Relaxed structures: ZnCdO2

A uniaxial stress strained ZnCdO2 along [001]. Positive strain is tensile. The atoms and the rest of the lattice relaxed, so that the only stress is the imposed one.

ZnCdO2 (P4/mmm), relaxed in PBEsol+U (VASP):
{"group": "P4/mmm", "cell": {"a": 3.175, "c": 4.472}, "sites": [["Cd", "1a", 0, 0, 0], ["O", "1b", 0, 0, 0.5], ["O", "1c", 0.5, 0.5, 0], ["Zn", "1d", 0.5, 0.5, 0.5]]}

ZnCdO2 (P4/mmm), relaxed in vdW-DF2 (VASP):
{"group": "P4/mmm", "cell": {"a": 3.326, "c": 4.683}, "sites": [["Cd", "1a", 0, 0, 0], ["O", "1b", 0, 0, 0.5], ["O", "1c", 0.5, 0.5, 0], ["Zn", "1d", 0.5, 0.5, 0.5]]}

ZnCdO2 (P4/mmm), relaxed in r2SCAN+D4 (VASP):
{"group": "P4/mmm", "cell": {"a": 3.203, "c": 4.518}, "sites": [["Cd", "1a", 0, 0, 0], ["O", "1b", 0, 0, 0.5], ["O", "1c", 0.5, 0.5, 0], ["Zn", "1d", 0.5, 0.5, 0.5]]}

ZnCdO2 (P4/mmm), relaxed in HSE06 (our DFT code):
{"group": "P4/mmm", "cell": {"a": 3.202, "c": 4.517}, "sites": [["Cd", "1a", 0, 0, 0], ["O", "1b", 0, 0, 0.5], ["O", "1c", 0.5, 0.5, 0], ["Zn", "1d", 0.5, 0.5, 0.5]]}

ZnCdO2 (P4/mmm), +1.2% uniaxial strain along [001], relaxed in r2SCAN (our DFT code):
{"group": "P4/mmm", "cell": {"a": 3.188, "c": 4.569}, "sites": [["Cd", "1a", 0, 0, 0], ["O", "1b", 0, 0, 0.5], ["O", "1c", 0.5, 0.5, 0], ["Zn", "1d", 0.5, 0.5, 0.5]]}

ZnCdO2 (P4/mmm), +1.2% uniaxial strain along [001], relaxed in PBEsol (our DFT code):
{"group": "P4/mmm", "cell": {"a": 3.181, "c": 4.558}, "sites": [["Cd", "1a", 0, 0, 0], ["O", "1b", 0, 0, 0.5], ["O", "1c", 0.5, 0.5, 0], ["Zn", "1d", 0.5, 0.5, 0.5]]}

ZnCdO2 (P4/mmm), +1.2% uniaxial strain along [001], relaxed in PBEsol+U (VASP):
{"group": "P4/mmm", "cell": {"a": 3.162, "c": 4.526}, "sites": [["Cd", "1a", 0, 0, 0], ["O", "1b", 0, 0, 0.5], ["O", "1c", 0.5, 0.5, 0], ["Zn", "1d", 0.5, 0.5, 0.5]]}

ZnCdO2 (P4/mmm), +1.2% uniaxial strain along [001], relaxed in vdW-DF2 (VASP):
{"group": "P4/mmm", "cell": {"a": 3.311, "c": 4.74}, "sites": [["Cd", "1a", 0, 0, 0], ["O", "1b", 0, 0, 0.5], ["O", "1c", 0.5, 0.5, 0], ["Zn", "1d", 0.5, 0.5, 0.5]]}

ZnCdO2 (P4/mmm), +1.2% uniaxial strain along [001], relaxed in r2SCAN+D4 (VASP):
{"group": "P4/mmm", "cell": {"a": 3.189, "c": 4.573}, "sites": [["Cd", "1a", 0, 0, 0], ["O", "1b", 0, 0, 0.5], ["O", "1c", 0.5, 0.5, 0], ["Zn", "1d", 0.5, 0.5, 0.5]]}

ZnCdO2 (P4/mmm), +1.2% uniaxial strain along [001], relaxed in HSE06 (our DFT code):
{"group": "P4/mmm", "cell": {"a": 3.189, "c": 4.571}, "sites": [["Cd", "1a", 0, 0, 0], ["O", "1b", 0, 0, 0.5], ["O", "1c", 0.5, 0.5, 0], ["Zn", "1d", 0.5, 0.5, 0.5]]}

ZnCdO2 (P4/mmm), +2.4% uniaxial strain along [001], relaxed in r2SCAN (our DFT code):
{"group": "P4/mmm", "cell": {"a": 3.176, "c": 4.623}, "sites": [["Cd", "1a", 0, 0, 0], ["O", "1b", 0, 0, 0.5], ["O", "1c", 0.5, 0.5, 0], ["Zn", "1d", 0.5, 0.5, 0.5]]}

ZnCdO2 (P4/mmm), +2.4% uniaxial strain along [001], relaxed in PBEsol (our DFT code):
{"group": "P4/mmm", "cell": {"a": 3.169, "c": 4.612}, "sites": [["Cd", "1a", 0, 0, 0], ["O", "1b", 0, 0, 0.5], ["O", "1c", 0.5, 0.5, 0], ["Zn", "1d", 0.5, 0.5, 0.5]]}

ZnCdO2 (P4/mmm), +2.4% uniaxial strain along [001], relaxed in PBEsol+U (VASP):
{"group": "P4/mmm", "cell": {"a": 3.151, "c": 4.58}, "sites": [["Cd", "1a", 0, 0, 0], ["O", "1b", 0, 0, 0.5], ["O", "1c", 0.5, 0.5, 0], ["Zn", "1d", 0.5, 0.5, 0.5]]}

ZnCdO2 (P4/mmm), +2.4% uniaxial strain along [001], relaxed in vdW-DF2 (VASP):
{"group": "P4/mmm", "cell": {"a": 3.298, "c": 4.796}, "sites": [["Cd", "1a", 0, 0, 0], ["O", "1b", 0, 0, 0.5], ["O", "1c", 0.5, 0.5, 0], ["Zn", "1d", 0.5, 0.5, 0.5]]}

ZnCdO2 (P4/mmm), +2.4% uniaxial strain along [001], relaxed in r2SCAN+D4 (VASP):
{"group": "P4/mmm", "cell": {"a": 3.178, "c": 4.627}, "sites": [["Cd", "1a", 0, 0, 0], ["O", "1b", 0, 0, 0.5], ["O", "1c", 0.5, 0.5, 0], ["Zn", "1d", 0.5, 0.5, 0.5]]}

ZnCdO2 (P4/mmm), +2.4% uniaxial strain along [001], relaxed in HSE06 (our DFT code):
{"group": "P4/mmm", "cell": {"a": 3.177, "c": 4.625}, "sites": [["Cd", "1a", 0, 0, 0], ["O", "1b", 0, 0, 0.5], ["O", "1c", 0.5, 0.5, 0], ["Zn", "1d", 0.5, 0.5, 0.5]]}

ZnCdO2 (P4/mmm), +3.6% uniaxial strain along [001], relaxed in r2SCAN (our DFT code):
{"group": "P4/mmm", "cell": {"a": 3.165, "c": 4.677}, "sites": [["Cd", "1a", 0, 0, 0], ["O", "1b", 0, 0, 0.5], ["O", "1c", 0.5, 0.5, 0], ["Zn", "1d", 0.5, 0.5, 0.5]]}

ZnCdO2 (P4/mmm), +3.6% uniaxial strain along [001], relaxed in PBEsol (our DFT code):
{"group": "P4/mmm", "cell": {"a": 3.158, "c": 4.666}, "sites": [["Cd", "1a", 0, 0, 0], ["O", "1b", 0, 0, 0.5], ["O", "1c", 0.5, 0.5, 0], ["Zn", "1d", 0.5, 0.5, 0.5]]}

ZnCdO2 (P4/mmm), +3.6% uniaxial strain along [001], relaxed in PBEsol+U (VASP):
{"group": "P4/mmm", "cell": {"a": 3.14, "c": 4.634}, "sites": [["Cd", "1a", 0, 0, 0], ["O", "1b", 0, 0, 0.5], ["O", "1c", 0.5, 0.5, 0], ["Zn", "1d", 0.5, 0.5, 0.5]]}

ZnCdO2 (P4/mmm), +3.6% uniaxial strain along [001], relaxed in vdW-DF2 (VASP):
{"group": "P4/mmm", "cell": {"a": 3.285, "c": 4.852}, "sites": [["Cd", "1a", 0, 0, 0], ["O", "1b", 0, 0, 0.5], ["O", "1c", 0.5, 0.5, 0], ["Zn", "1d", 0.5, 0.5, 0.5]]}

ZnCdO2 (P4/mmm), +3.6% uniaxial strain along [001], relaxed in r2SCAN+D4 (VASP):
{"group": "P4/mmm", "cell": {"a": 3.167, "c": 4.681}, "sites": [["Cd", "1a", 0, 0, 0], ["O", "1b", 0, 0, 0.5], ["O", "1c", 0.5, 0.5, 0], ["Zn", "1d", 0.5, 0.5, 0.5]]}

ZnCdO2 (P4/mmm), +3.6% uniaxial strain along [001], relaxed in HSE06 (our DFT code):
{"group": "P4/mmm", "cell": {"a": 3.165, "c": 4.679}, "sites": [["Cd", "1a", 0, 0, 0], ["O", "1b", 0, 0, 0.5], ["O", "1c", 0.5, 0.5, 0], ["Zn", "1d", 0.5, 0.5, 0.5]]}

ZnCdO2 (P4/mmm), +3.6% uniaxial strain along [001], other dimensions held, relaxed in r2SCAN (our DFT code):
{"group": "P4/mmm", "cell": {"a": 3.201, "c": 4.677}, "sites": [["Cd", "1a", 0, 0, 0], ["O", "1b", 0, 0, 0.5], ["O", "1c", 0.5, 0.5, 0], ["Zn", "1d", 0.5, 0.5, 0.5]]}

ZnCdO2 (P4/mmm), +3.6% uniaxial strain along [001], other dimensions held, relaxed in PBEsol (our DFT code):
{"group": "P4/mmm", "cell": {"a": 3.194, "c": 4.666}, "sites": [["Cd", "1a", 0, 0, 0], ["O", "1b", 0, 0, 0.5], ["O", "1c", 0.5, 0.5, 0], ["Zn", "1d", 0.5, 0.5, 0.5]]}

ZnCdO2 (P4/mmm), +3.6% uniaxial strain along [001], other dimensions held, relaxed in PBEsol+U (VASP):
{"group": "P4/mmm", "cell": {"a": 3.175, "c": 4.634}, "sites": [["Cd", "1a", 0, 0, 0], ["O", "1b", 0, 0, 0.5], ["O", "1c", 0.5, 0.5, 0], ["Zn", "1d", 0.5, 0.5, 0.5]]}

ZnCdO2 (P4/mmm), +3.6% uniaxial strain along [001], other dimensions held, relaxed in vdW-DF2 (VASP):
{"group": "P4/mmm", "cell": {"a": 3.325, "c": 4.852}, "sites": [["Cd", "1a", 0, 0, 0], ["O", "1b", 0, 0, 0.5], ["O", "1c", 0.5, 0.5, 0], ["Zn", "1d", 0.5, 0.5, 0.5]]}

ZnCdO2 (P4/mmm), +3.6% uniaxial strain along [001], other dimensions held, relaxed in r2SCAN+D4 (VASP):
{"group": "P4/mmm", "cell": {"a": 3.203, "c": 4.681}, "sites": [["Cd", "1a", 0, 0, 0], ["O", "1b", 0, 0, 0.5], ["O", "1c", 0.5, 0.5, 0], ["Zn", "1d", 0.5, 0.5, 0.5]]}

ZnCdO2 (P4/mmm), +3.6% uniaxial strain along [001], other dimensions held, relaxed in HSE06 (our DFT code):
{"group": "P4/mmm", "cell": {"a": 3.202, "c": 4.679}, "sites": [["Cd", "1a", 0, 0, 0], ["O", "1b", 0, 0, 0.5], ["O", "1c", 0.5, 0.5, 0], ["Zn", "1d", 0.5, 0.5, 0.5]]}
